Crystal record: SnGeSTe (Cm)

The starting structure is that of GeTe (R3m), with half of the Te replaced by S and half of the Ge replaced by Sn in one ordered arrangement.

Method
We optimised the atoms and lattice with plane-wave PBE in GPAW, keeping the symmetry. We then ran the hybrid HSE06@PBE (GPAW) and r2SCAN (VASP) on the result. For comparison we relaxed it with the machine-learned potential PET-MAD-S 1.6.

Computing times, on virtual CPUs of a shared server
Method | k-points | One run
PBE (GPAW) | 8×8×4 | 72 s on 2 CPUs
r2SCAN (VASP) | 8×8×4 | not given
HSE06@PBE (GPAW) | 5×5×3 | 88 s on 2 CPUs
PET-MAD-S 1.6 | n/a | under 1 s on 1 CPU
One run is the wall time to compute the 4-atom cell from scratch, at fixed geometry with those k-points, plus any analysis of its bands, orbitals and charges, which differs between methods.

Spin-orbit coupling is left out of the properties listed below, though the crystal holds Te. The formation energy's elemental references include the S8 molecule.

Properties
Property | Method and value
Band gap (eV) | PBE gives 0.42, HSE06@PBE gives 0.68, r2SCAN gives 0.57
Formation energy (eV/atom) | PBE gives −0.235, PET-MAD-S 1.6 gives −0.212
Volume per atom (Å³) | PBE gives 27.00, PET-MAD-S 1.6 gives 27.72
Bulk modulus (GPa) | PBE gives 28, PET-MAD-S 1.6 gives 24
Harmonic-mean electron mass (m_e) | PBE gives 0.230, r2SCAN gives 0.209
Harmonic-mean hole mass (m_e) | PBE gives 0.16, r2SCAN gives 0.14
Shear modulus (GPa) | PBE gives 20, PET-MAD-S 1.6 gives 15

In PBE the gap is direct.

Stability
The polar vibrations of monochalcogenides of Ge, Sn or Pb are sensitive to the pseudopotential, the basis and, with a narrow gap or none, the k-mesh. Under one functional, two programs can differ on them by tens of cm⁻¹, and even on whether the cell is stable, so a difference between methods needn't come from the functional. At 0 K, PBE finds no imaginary vibration at the zone centre.

Structure
Monoclinic, Cm (No. 8), with a = 7.569 Å, b = 4.174 Å, c = 7.187 Å, β = 107.9°
S 2a (0.205, 0, 0.746)
Ge 2a (0.010, 0, 0.981)
Sn 2a (0.509, 0, 0.531)
Te 2a (0.712, 0, 0.221)

Sn has 3 S at 2.75 to 3.14 and 3 Te at 3.08 to 3.36 Å; Ge has 3 S at 2.56 to 3.18 and 3 Te at 2.83 to 3.23 Å.